Computed properties of Ir6Ge2Si (P-62m)

Ir6Ge2Si was derived from Ni6Ge2Si (P-62m) by replacing Ni by Ir.

How was it computed?
Our DFT code relaxed the cell in PBEsol, with our DFT code's soft PAW datasets, plane waves to 420 eV, Gaussian smearing of 0.1 eV. That geometry also served for the hybrid HSE06 (VASP). A copy was also relaxed with the machine-learned potential PET-OMat-S.

Computing times, on virtual CPUs of a shared AMD EPYC server
Method | k-points | One run
PBEsol (our DFT code) | 5×5×11 | 29 s on 1 CPU
r2SCAN (VASP) | 5×5×11 | not given
rMS-RPBEl (VASP) | 5×5×11 | not given
HSE06 (VASP) | 6×6×12 | not given
PET-OMat-S | n/a | under 1 s on 1 CPU
One run is the wall time to compute the 9-atom cell from scratch, at fixed geometry with those k-points, plus any analysis of its bands, orbitals and charges, which differs between methods. HSE06 (VASP) takes its exact exchange from every second k-point along each axis.

A machine-learned potential finds that this structure, once disturbed, distorts and gains at least 73 meV per atom. HSE06 tends to make a metal's bands too wide and its moments too large, so a GGA is often nearer to measurement. The density of states is a broadened average over interpolated bands, and can be 20% or more from the value at the Fermi level itself.

Where are the atoms?
data_Ir6Ge2Si
_symmetry_space_group_name_H-M 'P-62m'
_symmetry_Int_Tables_number 189
_cell_length_a 7.221
_cell_length_b 7.221
_cell_length_c 2.758
_cell_angle_alpha 90
_cell_angle_beta 90
_cell_angle_gamma 120
loop_
_atom_site_label
_atom_site_fract_x
_atom_site_fract_y
_atom_site_fract_z
Si1 0 0 0.5
Ir1 0 0.2848 0
Ir2 0 0.6296 0.5
Ge1 0.3333 0.6667 0

What is known of its stability?
At 0 K, PBEsol finds it unstable against strain.

What does the calculation predict?
Formation energy (eV/atom): PBEsol gives −0.096, PET-OMat-S gives −0.045
Volume per atom (Å³): PBEsol gives 13.84, PET-OMat-S gives 14.34
Density of states at E_F (states/eV per atom): PBEsol gives 0.63, HSE06 gives 0.36
Highest phonon at Γ (cm⁻¹): PBEsol gives 335, PET-OMat-S gives 321

It has no band gap in PBEsol, and the states at the Fermi level are mainly Ir d. It has none in HSE06 either. OptB88-vdW in the program VASP has no result, as it relaxes the parent to another structure. r2SCAN in our DFT code has no result, as it relaxes the parent to another structure.